In2GaScSb4 (P3m1)

This crystal was modelled from In2GaAlN4 (P3m1; itself made from GaN by substitution) by replacing Al by Sc, then replacing N by Sb.

How was it computed?
Structure relaxed by PBEsol in the program VASP. Also run on that structure: the hybrid B3LYP (VASP). Relaxed separately: the machine-learned potential MACE-MPA-0+D3(BJ).

Computing times, on virtual CPUs of a shared server
Method | k-points | One run
PBEsol (VASP) | 7×7×2 | 3.3 min on 1 CPU
B3LYP (VASP) | 4×4×1 | 6.5 min on 2 CPUs
MACE-MPA-0+D3(BJ) | n/a | under 1 s on 1 CPU
One run is the wall time to compute the 8-atom cell from scratch, at fixed geometry with those k-points, plus any analysis of its bands, orbitals and charges, which differs between methods.

Where are the atoms?
The crystal is trigonal (P3m1). Its primitive cell in extended XYZ format, in Å:
8
Lattice="2.261 -3.9161 0 -4.5219 0 0 0 0 -15.0331" pbc="T T T"
Sb 0 0 -8.43
Sb 0 -2.611 -12.301
Sb 0 0 -1.085
Sb 0 -2.611 -4.541
Sc 0 0 -11.284
Ga 0 0 -3.759
In 0 -2.611 -7.375
In 0 -2.611 -0.081

Sc has 4 Sb at 2.80 to 2.85 Å; In has 4 Sb at 2.80 to 2.83 Å; Ga has 4 Sb at 2.67 to 2.73 Å.

What does the calculation predict?
Band gap (eV): PBEsol gives 0.00, B3LYP gives 0.84
Formation energy (eV/atom): PBEsol gives −0.126, MACE-MPA-0+D3(BJ) gives −0.117
Volume per atom (Å³): PBEsol gives 33.28, MACE-MPA-0+D3(BJ) gives 33.19
Bulk modulus (GPa): MACE-MPA-0+D3(BJ) gives 46

It has no band gap in PBEsol.

What is known of its stability?
At 0 K, MACE-MPA-0+D3(BJ) finds no imaginary vibration in a supercell of 32 atoms.